Computed properties of AgCuIn2 (Pmm2)

The starting structure is that of Ag (P6_3/mmc), with 1/2 of the Ag replaced by In and 1/4 of the Ag replaced by Cu in one ordered arrangement.

PBEsol: plane-wave DFT (VASP), gave the structure
MACE-MPA-0: machine-learned potential, relaxed for itself

Computing times, on virtual CPUs of a shared server
Method | k-points | One run
PBEsol (VASP) | 8×6×6 | 4 min on 2 CPUs
MACE-MPA-0 | n/a | under 1 s on 1 CPU
One run is the wall time to compute the 8-atom cell from scratch, at fixed geometry with those k-points, plus any analysis of its bands, orbitals and charges, which differs between methods.

A machine-learned potential finds that this structure, once disturbed, distorts and gains at least 21 meV per atom. The density of states is a broadened average over interpolated bands, and can be 20% or more from the value at the Fermi level itself.

The crystal is orthorhombic (Pmm2). Its primitive cell in fractional coordinates:
a, b, c = 4.278, 5.932, 5.983 Å; α, β, γ = 90°, 90°, 90°
Cu 0.5 0.5 0.7423
Cu 0 0 0.2708
Ag 0 0.7606 0.8301
Ag 0 0.2394 0.8301
In 0.5 0.7456 0.1425
In 0 0.5 0.4335
In 0.5 0.2544 0.1425
In 0.5 0 0.6083

Method | Formation energy (eV/atom) | Volume per atom (Å³) | Bulk modulus (GPa) | Density of states at E_F (states/eV per atom)
PBEsol | 0.073 | 18.98 | n/a | 0.34
MACE-MPA-0 | 0.073 | 20.20 | 54 | n/a

It has no band gap in PBEsol.

At 0 K, MACE-MPA-0 finds it unstable, with imaginary vibration in a supercell of 64 atoms (down to 32i cm⁻¹). In PBEsol it is unstable against its elements.